Crystal record: Y5Te7 (C2/m)

Y5Te7 was built from Y5S7 (C2/m) by replacing S by Te.

How was it computed?
r2SCAN: meta-GGA DFT (our DFT code), gave the structure
HSE06: hybrid DFT (our DFT code), at the r2SCAN geometry
PBEsol: plane-wave DFT (our DFT code), relaxed for itself
MACE-MPA-0: machine-learned potential, relaxed for itself

Computing times, on virtual CPUs of a shared Intel Xeon server
Method | k-points | One run
r2SCAN (our DFT code) | 8×8×3 | 3.2 min on 2 CPUs
r2SCAN (VASP) | 8×8×3 | not given
PBEsol (our DFT code) | 8×8×3 | 3.5 min on 1 CPU
r2SCAN+D3(BJ) (our DFT code) | 8×8×3 | 1.9 min on 2 CPUs
HSE06 (our DFT code) | 8×8×3 | 2.5 min on 16 CPUs
MACE-MPA-0 | n/a | under 1 s on 1 CPU
One run is the wall time to compute the 12-atom cell from scratch, at fixed geometry with those k-points, plus any analysis of its bands, orbitals and charges, which differs between methods.

HSE06 tends to make a metal's bands too wide and its moments too large, so a GGA is often nearer to measurement. The density of states is a broadened average over interpolated bands, and can be 20% or more from the value at the Fermi level itself.

Where are the atoms?
The crystal is monoclinic (C2/m). Its primitive cell in POSCAR format:
Y5Te7
1.0
7.1648 -2.12 0.0155
7.1648 2.12 0.0155
-3.2527 0 12.764
Te Y
7 5
Direct
0.5 0.5 0.5
0.0385 0.0385 0.7841
0.9615 0.9615 0.2159
0.2574 0.2574 0.6481
0.7426 0.7426 0.3519
0.3403 0.3403 0.951
0.6597 0.6597 0.049
0 0 0
0.1143 0.1143 0.4234
0.8857 0.8857 0.5766
0.2989 0.2989 0.1858
0.7011 0.7011 0.8142

What does the calculation predict?
Formation energy (eV/atom): r2SCAN gives −1.661, PBEsol gives −1.412, MACE-MPA-0 gives −1.430
Volume per atom (Å³): r2SCAN gives 32.33, PBEsol gives 30.83, MACE-MPA-0 gives 32.50
Density of states within 0.4 eV of E_F (states/eV per atom): r2SCAN gives 0.28, HSE06 gives 0.22, PBEsol gives 0.29

It has no band gap in r2SCAN, and the states at the Fermi level are mainly Y d. It has none in HSE06 either.

What is known of its stability?
At 0 K, MACE-MPA-0 finds no imaginary vibration in a supercell of 48 atoms.